Relaxed structures: LaThPt4Si4

One point defect at a time was put into LaThPt4Si4: Si vacancy (site 2 of 2); Pt-on-Si antisite (site 2 of 2); O interstitial. The perfect cell has 30 atoms. Its lattice was held, and the atoms relaxed.

LaThPt4Si4 (C2/m), relaxed in r2SCAN:
{"group": "C2/m", "cell": {"a": 6.006, "b": 9.916, "c": 6.089, "beta": 90.0}, "sites": [["La", "2a", 0, 0, 0], ["Pt", "8j", 0.2499, 0.2501, 0.7453], ["Si", "4g", 0, 0.3775, 0], ["Si", "4h", 0, 0.1213, 0.5], ["Th", "2d", 0, 0.5, 0.5]]}

LaThPt4Si4 (C2/m), relaxed in PBEsol:
{"group": "C2/m", "cell": {"a": 5.941, "b": 9.945, "c": 6.0, "beta": 90.0}, "sites": [["La", "2a", 0, 0, 0], ["Pt", "8j", 0.25, 0.2498, 0.7463], ["Si", "4g", 0, 0.3792, 0], ["Si", "4h", 0, 0.1197, 0.5], ["Th", "2d", 0, 0.5, 0.5]]}

A neutral Si vacancy (site 2 of 2) in LaThPt4Si4 (C2/m), 30-atom cell, relaxed in r2SCAN:
29
Lattice="6.4289 -2.1822 -4.9582 6.4289 -2.1822 4.9582 0.0588 -8.5523 0" pbc="T T T"
La 6.429 -2.182 -4.92
Pt 8.742 -10.889 -2.516
Pt 6.227 -8.528 -2.49
Pt 8.525 -6.664 -2.474
Pt 4.391 -6.252 -2.474
Pt 6.69 -4.389 -2.49
Pt 4.175 -2.028 -2.516
Si 6.429 -2.182 -1.456
Si 2.238 -6.469 -1.255
Si 10.679 -6.448 -1.255
Si 10.774 -10.765 -1.166
Si 6.458 -6.458 -1.168
Si 2.142 -2.152 -1.166
La 8.505 -8.687 0.031
Th 4.324 -8.584 -0.015
Th 8.592 -4.332 -0.015
La 4.412 -4.23 0.031
Si 10.586 -10.635 1.233
Si 2.13 -6.515 1.193
Si 6.458 -6.458 1.233
Si 10.787 -6.402 1.193
Si 2.331 -2.281 1.233
Pt 8.443 -10.798 2.51
Pt 6.488 -8.507 2.54
Pt 4.276 -6.481 2.492
Pt 8.641 -6.436 2.492
Pt 6.429 -4.409 2.54
Pt 4.473 -2.118 2.51
Th 6.458 -6.458 4.95

A neutral Si vacancy (site 2 of 2) in LaThPt4Si4 (C2/m), 30-atom cell, relaxed in PBEsol:
29
Lattice="6.3432 -2.1426 -4.9727 6.3432 -2.1426 4.9727 0.0423 -8.4435 0" pbc="T T T"
La 6.343 -2.143 -4.932
Pt 8.605 -10.727 -2.514
Pt 6.173 -8.396 -2.517
Pt 8.477 -6.501 -2.475
Pt 4.252 -6.228 -2.475
Pt 6.556 -4.333 -2.517
Pt 4.124 -2.002 -2.514
Si 6.343 -2.143 -1.408
Si 10.62 -10.633 -1.17
Si 2.161 -6.356 -1.197
Si 6.364 -6.364 -1.178
Si 10.568 -6.373 -1.197
Si 2.108 -2.096 -1.17
Th 4.268 -8.472 -0.006
La 8.394 -8.547 0.019
Th 8.461 -4.257 -0.006
La 4.335 -4.182 0.019
Si 10.456 -10.507 1.203
Si 2.078 -6.415 1.218
Si 6.364 -6.364 1.215
Si 10.651 -6.314 1.218
Si 2.273 -2.222 1.203
Pt 8.337 -10.596 2.5
Pt 6.37 -8.43 2.516
Pt 4.23 -6.391 2.502
Pt 8.499 -6.338 2.502
Pt 6.359 -4.299 2.516
Pt 4.392 -2.133 2.5
Th 6.364 -6.364 4.95

A neutral Pt-on-Si antisite (site 2 of 2) in LaThPt4Si4 (C2/m), 30-atom cell, relaxed in r2SCAN:
30
Lattice="6.4289 -2.1822 -4.9582 6.4289 -2.1822 4.9582 0.0588 -8.5523 0" pbc="T T T"
Th 6.458 -6.458 -4.956
Pt 8.702 -10.581 -2.526
Pt 6.641 -8.53 -2.515
Pt 4.364 -6.598 -2.46
Pt 8.553 -6.319 -2.46
Pt 6.275 -4.386 -2.515
Pt 4.215 -2.336 -2.526
Si 6.429 -2.182 -1.403
Si 2.21 -6.468 -1.262
Si 10.706 -6.449 -1.262
Si 10.765 -10.726 -1.166
Si 6.458 -6.458 -1.189
Si 2.151 -2.19 -1.166
Th 4.423 -8.655 0.042
La 8.585 -8.665 0.036
La 4.332 -4.252 0.036
Th 8.493 -4.262 0.042
Pt 6.429 -2.182 0.945
Si 10.874 -10.877 1.247
Si 10.647 -6.591 1.173
Si 6.458 -6.458 1.186
Si 2.269 -6.325 1.173
Si 2.042 -2.04 1.247
Pt 8.539 -6.504 2.465
Pt 4.378 -6.413 2.465
Pt 8.847 -10.832 2.613
Pt 6.462 -8.463 2.597
Pt 6.455 -4.454 2.597
Pt 4.07 -2.085 2.613
La 6.429 -2.182 4.928

A neutral Pt-on-Si antisite (site 2 of 2) in LaThPt4Si4 (C2/m), 30-atom cell, relaxed in PBEsol:
30
Lattice="6.3432 -2.1426 -4.9727 6.3432 -2.1426 4.9727 0.0423 -8.4435 0" pbc="T T T"
Th 6.364 -6.364 -4.964
La 6.343 -2.143 -4.923
Pt 8.635 -10.441 -2.532
Pt 6.567 -8.389 -2.536
Pt 4.284 -6.537 -2.454
Pt 8.445 -6.192 -2.454
Pt 6.161 -4.34 -2.536
Pt 4.094 -2.287 -2.532
Si 6.343 -2.143 -1.489
Si 2.192 -6.352 -1.214
Si 6.364 -6.364 -1.172
Si 10.536 -6.377 -1.214
Si 10.632 -10.585 -1.123
Si 2.097 -2.144 -1.123
Th 4.341 -8.534 0.009
La 8.46 -8.533 0.029
La 4.269 -4.196 0.029
Th 8.388 -4.195 0.009
Pt 6.343 -2.143 0.82
Si 10.458 -6.502 1.179
Si 6.364 -6.364 1.199
Si 2.27 -6.226 1.179
Si 10.688 -10.728 1.265
Si 2.041 -2 1.265
Pt 8.363 -6.385 2.509
Pt 4.366 -6.344 2.509
Pt 8.561 -10.659 2.582
Pt 6.393 -8.473 2.577
Pt 6.336 -4.256 2.577
Pt 4.168 -2.07 2.582

A neutral O interstitial in LaThPt4Si4 (C2/m), 30-atom cell, relaxed in r2SCAN:
31
Lattice="6.4289 -2.1822 -4.9582 6.4289 -2.1822 4.9582 0.0588 -8.5523 0" pbc="T T T"
Th 6.453 -6.551 -4.944
Pt 8.808 -10.628 -2.565
Pt 6.218 -4.539 -2.61
Pt 6.601 -8.703 -2.503
Pt 4.147 -6.464 -2.513
Pt 8.578 -6.388 -2.464
Pt 4.393 -2.176 -2.469
Si 6.586 -2.376 -1.676
Si 6.393 -6.56 -1.267
Si 10.723 -6.472 -1.264
Si 2.08 -6.557 -1.233
Si 2.246 -2.359 -1.16
Si 10.724 -10.747 -1.093
Th 4.332 -8.59 -0.057
La 8.551 -8.716 0.013
Th 8.553 -4.382 -0.002
La 4.351 -4.326 0.01
O 6.738 -2.533 0.01
Si 6.438 -6.512 1.106
Si 10.561 -6.486 1.176
Si 2.248 -6.363 1.158
Si 2.059 -2.114 1.231
Si 10.827 -10.784 1.257
Si 6.442 -2.28 1.68
Pt 6.27 -8.61 2.443
Pt 8.45 -6.665 2.472
Pt 4.418 -6.423 2.493
Pt 4.183 -2.066 2.487
Pt 8.747 -11.012 2.561
Pt 6.567 -4.503 2.555
La 6.419 -2.241 4.941

A neutral O interstitial in LaThPt4Si4 (C2/m), 30-atom cell, relaxed in PBEsol:
31
Lattice="6.3432 -2.1426 -4.9727 6.3432 -2.1426 4.9727 0.0423 -8.4435 0" pbc="T T T"
Pt 8.617 -10.438 -2.575
Pt 6.158 -4.44 -2.603
Pt 6.523 -8.436 -2.518
Pt 4.202 -6.528 -2.505
Pt 8.493 -6.272 -2.473
Pt 4.153 -2.381 -2.501
Si 6.364 -2.218 -1.712
Si 2.08 -6.495 -1.254
Si 10.605 -6.348 -1.266
Si 6.353 -6.407 -1.2
Si 10.551 -10.571 -1.087
Si 2.165 -2.315 -1.08
La 8.428 -8.61 0.022
Th 12.703 -8.593 -0.002
Th 4.265 -8.481 -0.031
La 4.302 -4.258 0.025
Th 8.413 -4.279 -0.026
La 12.671 -4.335 -0.008
O 6.6 -2.439 -0.021
Si 10.458 -6.53 1.097
Si 6.365 -6.407 1.128
Si 2.225 -6.258 1.11
Si 10.676 -10.778 1.251
Si 2.017 -2.048 1.253
Si 6.356 -2.214 1.671
Pt 6.207 -8.452 2.485
Pt 8.405 -6.566 2.462
Pt 4.332 -6.309 2.487
Pt 4.125 -2.001 2.5
Pt 8.616 -10.868 2.574
Pt 6.478 -4.415 2.566
